Crystal record: Ga3Al2P3N2 (R3m)

This crystal was modelled from Ga3Al2P3As2 (R3m; itself made from GaP by substitution) by replacing As by N.

Our DFT code relaxed the cell in r2SCAN, with our DFT code's soft PAW datasets, plane waves to 500 eV, Gaussian smearing of 0.1 eV. A copy was also relaxed with PBEsol (our DFT code) and the machine-learned potential PET-OMAD-S.

Computing times, on virtual CPUs of a shared AMD EPYC server
Method | k-points | One run
r2SCAN (our DFT code) | 7×7×7 | 70 s on 1 CPU
PBEsol (our DFT code) | 7×7×7 | 46 s on 1 CPU
r2SCAN+rVV10 (our DFT code) | 7×7×7 | 36 s on 1 CPU
MGGAC (VASP) | 7×7×7 | not given
HSE06 (our DFT code) | 7×7×7 | 69 s on 6 CPUs
PET-OMAD-S | n/a | under 1 s on 1 CPU
One run is the wall time to compute the 10-atom cell from scratch, at fixed geometry with those k-points, plus any analysis of its bands, orbitals and charges, which differs between methods.

The formation energy's elemental references include orthorhombic P. The hardness isn't simulated, but is estimated as 0.151 times the shear modulus, by Teter's empirical rule. In tests on known covalent crystals, that was typically within 20% of the measured hardness, and at times 50% off. It leaves out the hardening of real samples by alloying, dopants and other defects.

The crystal is trigonal, R3m (No. 160, hexagonal axes), with a = 3.574 Å, c = 44.516 Å. Its sites are Al 3a (0, 0, 0.7927), 3a (0, 0, 0.2001); P 3a (0, 0, 0.0498), 3a (0, 0, 0.8455), 3a (0, 0, 0.2530); Ga 3a (0, 0, 0.9971), 3a (0, 0, 0.4042), 3a (0, 0, 0.6076); N 3a (0, 0, 0.4485), 3a (0, 0, 0.6515).

At 0 K, r2SCAN finds no imaginary vibration at the zone centre.

Property | r2SCAN | PBEsol | PET-OMAD-S
Formation energy (eV/atom) | −0.458 | −0.364 | −0.383
Volume per atom (Å³) | 16.42 | 16.34 | 16.29
Bulk modulus (GPa) | n/a | 106 | 103
Vickers hardness estimate (GPa) | n/a | 8.0 | 8.0
Shear modulus (GPa) | n/a | 53 | 53
Debye temperature from elasticity (K) | n/a | 483 | 482
Highest TO phonon at Γ (cm⁻¹) | 627 | 602 | 594

It has no band gap in r2SCAN.